Crystal record: LiZrCu4 (F-43m)

This crystal was built from MgZrCu4 (F-43m) by replacing Mg by Li.

Method
We optimised the atoms and lattice with plane-wave r2SCAN in our DFT code, keeping the symmetry. For comparison we relaxed it with the hybrid HSE06 (our DFT code), PBEsol (our DFT code) and the machine-learned potential PET-OMat-S.

Computing times, on virtual CPUs of a shared AMD EPYC server
Method | k-points | One run
r2SCAN (our DFT code) | 9×9×9 | 32 s on 1 CPU
r2SCAN (VASP) | 9×9×9 | not given
PBEsol (our DFT code) | 9×9×9 | 22 s on 1 CPU
MS-PBEl (VASP) | 9×9×9 | not given
r2SCAN+rVV10 (our DFT code) | 9×9×9 | 18 s on 1 CPU
HSE06 (our DFT code) | 7×7×7 | 36 s on 4 CPUs
PET-OMat-S | n/a | under 1 s on 1 CPU
One run is the wall time to compute the 6-atom cell from scratch, at fixed geometry with those k-points, plus any analysis of its bands, orbitals and charges, which differs between methods.

HSE06 tends to make a metal's bands too wide and its moments too large, so a GGA is often nearer to measurement. The density of states is a broadened average over interpolated bands, and can be 20% or more from the value at the Fermi level itself.

Structure
The crystal is cubic, F-43m (No. 216), with a = 6.915 Å. Its sites are Li 4a (0, 0, 0); Cu 16e (0.126, 0.126, 0.626); Zr 4c (1/4, 1/4, 1/4).

Properties
Property | Method and value
Formation energy (eV/atom) | r2SCAN gives −0.108, HSE06 gives −0.055, PBEsol gives −0.110, PET-OMat-S gives −0.117
Volume per atom (Å³) | r2SCAN gives 13.78, HSE06 gives 14.18, PBEsol gives 13.55, PET-OMat-S gives 13.98
Bulk modulus (GPa) | HSE06 gives 105, PBEsol gives 125, PET-OMat-S gives 107
Density of states at E_F (states/eV per atom) | r2SCAN gives 0.56, HSE06 gives 0.44, PBEsol gives 0.59
Shear modulus (GPa) | HSE06 gives 51, PBEsol gives 56, PET-OMat-S gives 48
Debye temperature from elasticity (K) | HSE06 gives 374, PBEsol gives 388, PET-OMat-S gives 362
Highest phonon at Γ (cm⁻¹) | r2SCAN gives 356, HSE06 gives 354, PBEsol gives 362, PET-OMat-S gives 354

It has no band gap in r2SCAN. It has none in HSE06 either.

Stability
At 0 K, r2SCAN finds no imaginary vibration at the zone centre.